Relaxed structures: Cu4Hg2SiGeS4Se4

Biaxial strain was applied to Cu4Hg2SiGeS4Se4 in the (010) plane. Positive strain is tensile. Indices refer to the conventional cell of the ordered crystal (P1). The atoms and the rest of the lattice relaxed, so that the only stress is the imposed one.

Cu4Hg2SiGeS4Se4 (P1), -0.8% biaxial strain in the (010) plane, relaxed in HSE06 (VASP):
16
Lattice="-6.6212 0.0018 0.0262 -1.9494 0.0493 6.4793 -0.0503 7.9066 -0.0009" pbc="T T T"
Cu -2.241 3.849 1.519
Hg -5.478 5.931 1.616
Cu -2.083 0.157 1.707
Si -5.428 1.928 1.697
S -3.366 1.984 2.282
S -6.51 0.244 2.463
Se -6.611 3.707 2.522
Se -3 5.94 2.544
Cu -6.55 7.867 4.754
Hg -3.14 2.007 4.873
Ge -3.117 5.907 4.911
Cu -6.404 4.089 4.951
S -7.583 5.966 5.522
S -4.246 4.157 5.722
Se -4.344 7.731 5.781
Se -7.291 2.005 5.882

Cu4Hg2SiGeS4Se4 (P1), -0.8% biaxial strain in the (010) plane, relaxed in PBEsol (VASP):
16
Lattice="-6.5394 -0.0004 0.0024 -1.9023 0.0493 6.4148 -0.047 7.8399 0.0003" pbc="T T T"
Cu -2.213 3.822 1.498
Hg -5.402 5.879 1.568
Cu -2.044 0.164 1.684
Si -5.355 1.906 1.666
S -3.27 1.969 2.236
S -6.456 0.218 2.449
Se -6.556 3.689 2.508
Se -2.926 5.894 2.47
Cu -6.449 7.806 4.687
Hg -3.085 1.981 4.805
Cu -6.299 4.064 4.885
Ge -3.059 5.845 4.861
S -7.414 5.92 5.429
S -4.212 4.088 5.692
Se -7.158 1.991 5.768
Se -4.307 7.678 5.751

Cu4Hg2SiGeS4Se4 (P1), -0.8% biaxial strain in the (010) plane, relaxed in r2SCAN (VASP):
16
Lattice="-6.5761 0.0015 -0.0093 -1.9015 0.0485 6.4498 -0.0495 7.9021 -0.0019" pbc="T T T"
Cu -2.22 3.849 1.502
Hg -5.433 5.921 1.564
Cu -2.051 0.158 1.691
Si -5.387 1.923 1.665
S -3.308 1.98 2.231
S -6.475 0.24 2.446
Se -6.573 3.704 2.505
Se -2.948 5.937 2.5
Cu -6.473 7.866 4.706
Hg -3.093 2.003 4.822
Cu -6.326 4.096 4.912
Ge -3.073 5.899 4.881
S -7.471 5.966 5.438
S -4.213 4.143 5.711
Se -7.198 2.006 5.812
Se -4.304 7.732 5.765

Cu4Hg2SiGeS4Se4 (P1), -1.6% biaxial strain in the (010) plane, relaxed in HSE06 (VASP):
16
Lattice="-6.5678 0.0018 0.0282 -1.9363 0.0488 6.5199 -0.0499 7.8429 -0.0009" pbc="T T T"
Cu -2.218 3.824 1.516
Hg -5.44 5.883 1.604
Cu -2.066 0.148 1.71
Si -5.387 1.914 1.712
S -3.329 1.97 2.299
S -6.459 0.235 2.491
Se -6.561 3.682 2.553
Se -2.979 5.89 2.576
Cu -6.497 7.813 4.773
Hg -3.12 1.986 4.877
Ge -3.097 5.859 4.942
Cu -6.355 4.052 4.975
S -7.517 5.922 5.562
S -4.214 4.116 5.767
Se -4.314 7.672 5.831
Se -7.238 1.99 5.939

Cu4Hg2SiGeS4Se4 (P1), -1.6% biaxial strain in the (010) plane, relaxed in PBEsol (VASP):
16
Lattice="-6.4867 -0.0004 0.0044 -1.889 0.0489 6.4597 -0.0466 7.7767 0.0003" pbc="T T T"
Cu -2.186 3.799 1.501
Hg -5.368 5.828 1.548
Cu -2.022 0.155 1.689
Si -5.316 1.891 1.681
S -3.235 1.955 2.251
S -6.4 0.209 2.483
Se -6.502 3.664 2.546
Se -2.911 5.846 2.502
Cu -6.395 7.757 4.716
Hg -3.069 1.96 4.802
Cu -6.248 4.026 4.918
Ge -3.042 5.797 4.892
S -7.353 5.877 5.468
S -4.175 4.047 5.746
Se -7.112 1.977 5.831
Se -4.274 7.619 5.807

Cu4Hg2SiGeS4Se4 (P1), -1.6% biaxial strain in the (010) plane, relaxed in r2SCAN (VASP):
16
Lattice="-6.523 0.0014 -0.0063 -1.8889 0.0478 6.4937 -0.0491 7.8384 -0.0022" pbc="T T T"
Cu -2.193 3.824 1.505
Hg -5.4 5.875 1.544
Cu -2.033 0.144 1.698
Si -5.347 1.909 1.681
S -3.272 1.965 2.245
S -6.422 0.232 2.48
Se -6.519 3.681 2.543
Se -2.935 5.886 2.533
Cu -6.42 7.813 4.731
Hg -3.077 1.985 4.816
Cu -6.274 4.054 4.947
Ge -3.055 5.852 4.913
S -7.408 5.92 5.477
S -4.176 4.103 5.765
Se -4.271 7.675 5.819
Se -7.152 1.99 5.875

Cu4Hg2SiGeS4Se4 (P1), -2.4% biaxial strain in the (010) plane, relaxed in HSE06 (VASP):
16
Lattice="-6.5144 0.0018 0.0299 -1.9231 0.0493 6.5627 -0.0495 7.7791 0.0001" pbc="T T T"
Cu -2.194 3.799 1.516
Hg -5.4 5.835 1.591
Cu -2.049 0.14 1.711
Si -5.346 1.899 1.728
S -3.293 1.956 2.317
S -6.408 0.227 2.521
Se -6.51 3.658 2.587
Se -2.959 5.841 2.61
Cu -6.442 7.759 4.795
Hg -3.1 1.971 4.879
Cu -6.307 4.009 5.002
Ge -3.077 5.814 4.975
S -7.452 5.876 5.604
S -4.182 4.079 5.818
Se -4.283 7.617 5.883
Se -7.186 1.971 6.001

Cu4Hg2SiGeS4Se4 (P1), -2.4% biaxial strain in the (010) plane, relaxed in PBEsol (VASP):
16
Lattice="-6.4339 -0.0004 0.0057 -1.8753 0.0485 6.5069 -0.0462 7.7134 0.0002" pbc="T T T"
Cu -2.156 3.78 1.504
Hg -5.337 5.777 1.525
Cu -1.998 0.146 1.695
Si -5.277 1.875 1.697
S -3.199 1.942 2.262
S -6.343 0.199 2.52
Se -2.9 5.799 2.535
Se -6.447 3.639 2.587
Cu -6.34 7.707 4.746
Hg -3.056 1.94 4.794
Ge -3.025 5.751 4.924
Cu -6.195 3.983 4.955
S -7.291 5.832 5.507
S -4.135 4.007 5.802
Se -7.071 1.961 5.897
Se -4.239 7.562 5.866

Cu4Hg2SiGeS4Se4 (P1), -2.4% biaxial strain in the (010) plane, relaxed in r2SCAN (VASP):
16
Lattice="-6.47 0.0014 -0.0042 -1.8758 0.0471 6.5397 -0.0487 7.7747 -0.0026" pbc="T T T"
Cu -2.16 3.803 1.505
Hg -5.369 5.823 1.518
Cu -2.013 0.129 1.709
Si -5.308 1.893 1.698
S -3.235 1.951 2.256
S -6.365 0.221 2.516
Se -6.463 3.656 2.584
Se -2.924 5.834 2.567
Hg -3.065 1.961 4.807
Cu -6.364 7.77 4.76
Ge -3.039 5.804 4.947
Cu -6.223 4.015 4.983
S -7.344 5.88 5.514
S -4.137 4.059 5.819
Se -7.111 1.977 5.941
Se -4.237 7.617 5.88

Cu4Hg2SiGeS4Se4 (P1), -2.4% biaxial strain in the (010) plane, other dimensions held, relaxed in HSE06 (VASP):
16
Lattice="-6.5144 0.0018 0.0236 -1.9161 0.0476 6.442 -0.0495 7.7791 -0.0019" pbc="T T T"
Cu -2.202 3.794 1.499
Hg -5.393 5.832 1.587
Cu -2.046 0.154 1.689
Si -5.342 1.897 1.688
S -3.296 1.956 2.272
S -6.409 0.226 2.457
Se -6.515 3.651 2.523
Se -2.947 5.845 2.534
Cu -6.446 7.753 4.71
Hg -3.084 1.963 4.82
Cu -6.299 4.023 4.908
Ge -3.068 5.809 4.882
S -7.448 5.876 5.492
S -4.179 4.075 5.697
Se -4.285 7.606 5.763
Se -7.167 1.976 5.854

Cu4Hg2SiGeS4Se4 (P1), -2.4% biaxial strain in the (010) plane, other dimensions held, relaxed in PBEsol (VASP):
16
Lattice="-6.4339 -0.0004 0.0001 -1.8694 0.0484 6.372 -0.0463 7.7134 0.0002" pbc="T T T"
Cu -2.173 3.779 1.476
Hg -5.318 5.771 1.538
Cu -2.001 0.175 1.668
Si -5.272 1.875 1.656
S -3.206 1.952 2.223
S -6.346 0.199 2.44
Se -6.461 3.63 2.508
Se -2.877 5.812 2.461
Cu -6.347 7.694 4.645
Hg -3.031 1.926 4.744
Cu -6.194 3.998 4.843
Ge -3.014 5.746 4.827
S -7.29 5.83 5.395
Se -7.041 1.964 5.738
S -4.137 4.003 5.655
Se -4.248 7.547 5.731

Cu4Hg2SiGeS4Se4 (P1), -2.4% biaxial strain in the (010) plane, other dimensions held, relaxed in r2SCAN (VASP):
16
Lattice="-6.47 0.0014 -0.0117 -1.8682 0.0471 6.4093 -0.0487 7.7747 -0.0026" pbc="T T T"
Cu -2.178 3.801 1.488
Hg -5.355 5.819 1.525
Cu -2.011 0.158 1.679
Si -5.303 1.892 1.656
S -3.241 1.956 2.215
S -6.367 0.22 2.441
Se -6.474 3.649 2.508
Se -2.905 5.847 2.489
Cu -6.369 7.758 4.667
Hg -3.042 1.953 4.755
Ge -3.026 5.798 4.849
Cu -6.217 4.025 4.874
S -7.34 5.875 5.4
S -4.137 4.057 5.684
Se -4.241 7.605 5.747
Se -7.084 1.979 5.783
